Relaxed structures: Mo3VS7Se

One point defect at a time was put into Mo3VS7Se: Se-on-S antisite (site 3 of 7); S vacancy (site 4 of 7); Mo vacancy (site 3 of 3). The perfect cell has 24 atoms. Its lattice was held, and the atoms relaxed.

A neutral Se-on-S antisite (site 3 of 7) in Mo3VS7Se (Cm), 24-atom cell, relaxed in PBE+D3(BJ):
24
Lattice="0 6.3273 0 1.106 3.1636 -5.3678 -12.295 1.5818 0.2506" pbc="T T T"
V -1.973 4.786 -5.114
V -1.972 7.868 -5.114
Se -3.799 6.327 -4.554
Se -3.738 9.491 -4.54
Se -0.589 3.164 -3.892
S -9.977 6.331 -3.928
S -0.719 6.327 -3.921
S -9.977 9.488 -3.928
S -6.921 3.164 -3.3
S -6.923 6.326 -3.299
Mo -8.637 4.745 -2.722
Mo -8.634 7.909 -2.72
Mo -2.539 6.327 -2.378
Mo -2.55 3.164 -2.328
S -4.237 4.754 -1.777
S -4.237 7.9 -1.777
S -1.218 1.575 -1.156
S -10.532 4.745 -1.246
S -1.218 4.752 -1.156
S -10.534 7.909 -1.249
S -7.481 1.581 -0.617
S -7.482 4.747 -0.619
Mo -9.19 3.163 -0.036
Mo -9.191 6.328 -0.036

A neutral S vacancy (site 4 of 7) in Mo3VS7Se (Cm), 24-atom cell, relaxed in PBE+D3(BJ):
23
Lattice="0 6.3273 0 1.106 3.1636 -5.3678 -12.295 1.5818 0.2506" pbc="T T T"
V -1.947 4.742 -5.07
V -1.951 7.912 -5.071
Se -3.767 6.327 -4.527
Se -3.771 9.491 -4.523
S -0.708 3.162 -3.903
S -9.991 6.327 -3.911
S -0.712 6.329 -3.906
S -9.964 9.491 -3.945
S -6.935 6.327 -3.337
Mo -8.64 4.726 -2.756
Mo -8.639 7.929 -2.756
Mo -2.508 3.164 -2.345
Mo -2.51 6.327 -2.345
S -4.202 4.746 -1.748
S -4.201 7.909 -1.747
S -10.534 4.776 -1.291
S -10.534 7.879 -1.292
S -1.198 1.581 -1.13
S -1.199 4.746 -1.129
S -7.501 1.593 -0.636
S -7.501 4.734 -0.636
Mo -9.211 3.164 -0.061
Mo -9.208 6.327 -0.041
